LaGa3Al (I4mm)

LaGa3Al was built from BaGa3Al (I4mm) by replacing Ba by La.

The geometry is from r2SCAN (our DFT code, 500 eV cutoff) under symmetry constraints. Values from PBEsol (our DFT code) follow a separate relaxation.

Computing times, on virtual CPUs of a shared AMD EPYC server
Method | k-points | One run
r2SCAN (our DFT code) | 8×8×8 | 60 s on 1 CPU
PBEsol (our DFT code) | 8×8×8 | 29 s on 1 CPU
r2SCAN+rVV10+SOC (our DFT code) | 8×8×8 | 76 s on 1 CPU
OFR2 (VASP) | 8×8×8 | not given
HSE06 (our DFT code) | 7×7×7 | 57 s on 4 CPUs
HISS (our DFT code) | 7×7×7 | 70 s on 4 CPUs
One run is the wall time to compute the 5-atom cell from scratch, at fixed geometry with those k-points, plus any analysis of its bands, orbitals and charges, which differs between methods.

The plasma energy is the unscreened one, from the bands' slopes on the Fermi surface, which was sampled on a fine grid of its own, and not on the k-mesh. It is not the plasmon's energy, which is shifted by transitions between bands. Among metals that have been measured, Drude fits to optical data mostly come within 10% of such values for simple and noble metals. They are up to about 40% lower for transition metals and their compounds, and lower still for strongly correlated ones. The mean over directions is a root mean square, and can be far from the value in any one direction: here the values in the basal plane and along c differ by a factor of up to 1.9. The resistivity is only the part that phonons cause in a perfect, ordered crystal, by the Boltzmann equation with harmonic phonons and no thermal expansion. In tests, half of 74 compounds measured 1.1 to 2 times r2SCAN's value, or 1.2 to 2.1 times PBEsol's, in part from their defects. A quarter measured more, carbides often several times as much, and a few about a third less than was computed. The mean over directions is the inverse of the mean conductivity, and is near a polycrystal's value.

Formation energy (eV/atom): r2SCAN gives −0.526, PBEsol gives −0.487
Volume per atom (Å³): r2SCAN gives 20.71, PBEsol gives 20.18
Resistivity from phonons at 300 K (mean over directions), in μΩ cm: r2SCAN gives 27.1, PBEsol gives 25.4
Drude plasma energy (mean over directions), in eV: r2SCAN gives 5.01, PBEsol gives 4.91

It has no band gap in r2SCAN. It has none in HSE06 or HISS either.

At 0 K, r2SCAN finds no imaginary vibration in a supercell of 135 atoms, though the machine-learned potential PET-OMAD-S finds almost no stiffness against one strain.

The crystal is tetragonal (I4mm). Its primitive cell in fractional coordinates:
a, b, c = 4.519, 4.519, 5.993 Å; α, β, γ = 112.15°, 112.15°, 90°
Al 0.3725 0.3725 0.7449
Ga 0.6185 0.6185 0.2371
Ga 0.7481 0.2481 0.4962
Ga 0.2481 0.7481 0.4962
La 0.0021 0.0021 0.0043